Relaxed structures: Nb2VMo

In Nb2VMo, one V atom in 8 was replaced by Zr or Hf. All runs used one cell of 32 atoms, in which the atoms and the lattice relaxed.

Nb2VMo (F-43m), relaxed in PBEsol (our DFT code):
{"group": "F-43m", "cell": {"a": 6.317}, "sites": [["Mo", "4c", 0.25, 0.25, 0.25], ["Nb", "4a", 0, 0, 0], ["Nb", "4d", 0.25, 0.25, 0.75], ["V", "4b", 0, 0, 0.5]]}

Nb2VMo (F-43m), relaxed in vdW-DF3-opt2 (Quantum ESPRESSO):
{"group": "F-43m", "cell": {"a": 6.342}, "sites": [["Mo", "4c", 0.25, 0.25, 0.25], ["Nb", "4a", 0, 0, 0], ["Nb", "4d", 0.25, 0.25, 0.75], ["V", "4b", 0, 0, 0.5]]}

Nb2VMo (F-43m), relaxed in r2SCAN+SOC (our DFT code):
{"group": "F-43m", "cell": {"a": 6.367}, "sites": [["Mo", "4c", 0.25, 0.25, 0.25], ["Nb", "4a", 0, 0, 0], ["Nb", "4d", 0.25, 0.25, 0.75], ["V", "4b", 0, 0, 0.5]]}

Nb2VMo (F-43m), relaxed in HSE06 (our DFT code):
{"group": "F-43m", "cell": {"a": 6.337}, "sites": [["Mo", "4c", 0.25, 0.25, 0.25], ["Nb", "4a", 0, 0, 0], ["Nb", "4d", 0.25, 0.25, 0.75], ["V", "4b", 0, 0, 0.5]]}

Zr substituting for V in Nb2VMo (F-43m), 1 in 8, relaxed in r2SCAN (our DFT code):
{"group": "F-43m", "cell": {"a": 12.804}, "sites": [["Mo", "16e", 0.1218, 0.1218, 0.8782], ["Mo", "16e", 0.1254, 0.1254, 0.3746], ["Nb", "4a", 0, 0, 0], ["Nb", "4b", 0, 0, 0.5], ["Nb", "16e", 0.1217, 0.1217, 0.6217], ["Nb", "16e", 0.1259, 0.1259, 0.1259], ["Nb", "24g", 0.0013, 0.25, 0.25], ["V", "4c", 0.25, 0.25, 0.25], ["V", "24f", 0, 0, 0.2496], ["Zr", "4d", 0.25, 0.25, 0.75]]}

Zr substituting for V in Nb2VMo (F-43m), 1 in 8, relaxed in PBEsol (our DFT code):
{"group": "F-43m", "cell": {"a": 12.697}, "sites": [["Mo", "16e", 0.1221, 0.1221, 0.8779], ["Mo", "16e", 0.1254, 0.1254, 0.3746], ["Nb", "4a", 0, 0, 0], ["Nb", "4b", 0, 0, 0.5], ["Nb", "16e", 0.122, 0.122, 0.622], ["Nb", "16e", 0.1258, 0.1258, 0.1258], ["Nb", "24g", 0.0015, 0.25, 0.25], ["V", "4c", 0.25, 0.25, 0.25], ["V", "24f", 0, 0, 0.2498], ["Zr", "4d", 0.25, 0.25, 0.75]]}

Zr substituting for V in Nb2VMo (F-43m), 1 in 8, relaxed in vdW-DF3-opt2 (Quantum ESPRESSO):
{"group": "F-43m", "cell": {"a": 12.749}, "sites": [["Mo", "16e", 0.1221, 0.1221, 0.8779], ["Mo", "16e", 0.1254, 0.1254, 0.3746], ["Nb", "4a", 0, 0, 0], ["Nb", "4b", 0, 0, 0.5], ["Nb", "16e", 0.1219, 0.1219, 0.6219], ["Nb", "16e", 0.1258, 0.1258, 0.1258], ["Nb", "24g", 0.0013, 0.25, 0.25], ["V", "4c", 0.25, 0.25, 0.25], ["V", "24f", 0, 0, 0.2498], ["Zr", "4d", 0.25, 0.25, 0.75]]}

Zr substituting for V in Nb2VMo (F-43m), 1 in 8, relaxed in r2SCAN+SOC (our DFT code):
{"group": "F-43m", "cell": {"a": 12.803}, "sites": [["Mo", "16e", 0.1218, 0.1218, 0.8782], ["Mo", "16e", 0.1255, 0.1255, 0.3745], ["Nb", "4a", 0, 0, 0], ["Nb", "4b", 0, 0, 0.5], ["Nb", "16e", 0.1217, 0.1217, 0.6217], ["Nb", "16e", 0.126, 0.126, 0.126], ["Nb", "24g", 0.0013, 0.25, 0.25], ["V", "4c", 0.25, 0.25, 0.25], ["V", "24f", 0, 0, 0.2497], ["Zr", "4d", 0.25, 0.25, 0.75]]}

Zr substituting for V in Nb2VMo (F-43m), 1 in 8, relaxed in HSE06 (our DFT code):
{"group": "F-43m", "cell": {"a": 12.743}, "sites": [["Mo", "16e", 0.1215, 0.1215, 0.8785], ["Mo", "16e", 0.1255, 0.1255, 0.3745], ["Nb", "4a", 0, 0, 0], ["Nb", "4b", 0, 0, 0.5], ["Nb", "16e", 0.1211, 0.1211, 0.6211], ["Nb", "16e", 0.1264, 0.1264, 0.1264], ["Nb", "24g", 0.0007, 0.25, 0.25], ["V", "4c", 0.25, 0.25, 0.25], ["V", "24f", 0, 0, 0.2494], ["Zr", "4d", 0.25, 0.25, 0.75]]}

Hf substituting for V in Nb2VMo (F-43m), 1 in 8, relaxed in r2SCAN (our DFT code):
{"group": "F-43m", "cell": {"a": 12.8}, "sites": [["Hf", "4d", 0.25, 0.25, 0.75], ["Mo", "16e", 0.122, 0.122, 0.878], ["Mo", "16e", 0.1254, 0.1254, 0.3746], ["Nb", "4a", 0, 0, 0], ["Nb", "4b", 0, 0, 0.5], ["Nb", "16e", 0.1213, 0.1213, 0.6213], ["Nb", "16e", 0.1261, 0.1261, 0.1261], ["Nb", "24g", 0.0002, 0.25, 0.25], ["V", "4c", 0.25, 0.25, 0.25], ["V", "24f", 0, 0, 0.2494]]}

Hf substituting for V in Nb2VMo (F-43m), 1 in 8, relaxed in PBEsol (our DFT code):
{"group": "F-43m", "cell": {"a": 12.695}, "sites": [["Hf", "4d", 0.25, 0.25, 0.75], ["Mo", "16e", 0.1222, 0.1222, 0.8778], ["Mo", "16e", 0.1254, 0.1254, 0.3746], ["Nb", "4a", 0, 0, 0], ["Nb", "4b", 0, 0, 0.5], ["Nb", "16e", 0.1217, 0.1217, 0.6217], ["Nb", "16e", 0.1259, 0.1259, 0.1259], ["Nb", "24g", 0.0005, 0.25, 0.25], ["V", "4c", 0.25, 0.25, 0.25], ["V", "24f", 0, 0, 0.2496]]}

Hf substituting for V in Nb2VMo (F-43m), 1 in 8, relaxed in vdW-DF3-opt2 (Quantum ESPRESSO):
{"group": "F-43m", "cell": {"a": 12.745}, "sites": [["Hf", "4d", 0.25, 0.25, 0.75], ["Mo", "16e", 0.1222, 0.1222, 0.8778], ["Mo", "16e", 0.1254, 0.1254, 0.3746], ["Nb", "4a", 0, 0, 0], ["Nb", "4b", 0, 0, 0.5], ["Nb", "16e", 0.1217, 0.1217, 0.6217], ["Nb", "16e", 0.126, 0.126, 0.126], ["Nb", "24g", 0.0003, 0.25, 0.25], ["V", "4c", 0.25, 0.25, 0.25], ["V", "24f", 0, 0, 0.2496]]}

Hf substituting for V in Nb2VMo (F-43m), 1 in 8, relaxed in r2SCAN+SOC (our DFT code):
{"group": "F-43m", "cell": {"a": 12.798}, "sites": [["Hf", "4d", 0.25, 0.25, 0.75], ["Mo", "16e", 0.122, 0.122, 0.878], ["Mo", "16e", 0.1254, 0.1254, 0.3746], ["Nb", "4a", 0, 0, 0], ["Nb", "4b", 0, 0, 0.5], ["Nb", "16e", 0.1214, 0.1214, 0.6214], ["Nb", "16e", 0.1261, 0.1261, 0.1261], ["Nb", "24g", 0.0001, 0.25, 0.25], ["V", "4c", 0.25, 0.25, 0.25], ["V", "24f", 0, 0, 0.2495]]}

Hf substituting for V in Nb2VMo (F-43m), 1 in 8, relaxed in HSE06 (our DFT code):
{"group": "F-43m", "cell": {"a": 12.742}, "sites": [["Hf", "4d", 0.25, 0.25, 0.75], ["Mo", "16e", 0.1216, 0.1216, 0.8784], ["Mo", "16e", 0.1254, 0.1254, 0.3746], ["Nb", "4a", 0, 0, 0], ["Nb", "4b", 0, 0, 0.5], ["Nb", "16e", 0.1206, 0.1206, 0.6206], ["Nb", "16e", 0.1266, 0.1266, 0.1266], ["Nb", "24g", 0.0004, 0.25, 0.75], ["V", "4c", 0.25, 0.25, 0.25], ["V", "24f", 0, 0, 0.249]]}
